Relaxed structures: BaPbTi2O6

In BaPbTi2O6, every Ti atom was replaced by Zr, Nb, Sn or Hf. Each began in the structure of BaPbTi2O6, and the atoms and the lattice relaxed within its symmetry.

BaPbSn2O6 (Pm), held on the lattice of BaPbTi2O6, relaxed in PBEsol (VASP):
{"group": "Pm", "cell": {"a": 3.942, "b": 5.627, "c": 5.671, "beta": 90.2}, "sites": [["Ba", "1a", 0.994, 0, 0.0041], ["O", "1a", 0.9944, 0, 0.5001], ["O", "1b", 0.9942, 0.5, 0.0327], ["O", "2c", 0.4931, 0.2466, 0.7584], ["O", "2c", 0.4937, 0.2562, 0.2608], ["Pb", "1b", 0.9973, 0.5, 0.4782], ["Sn", "1a", 0.4946, 0, 0.5054], ["Sn", "1b", 0.4942, 0.5, 0.9989]]}
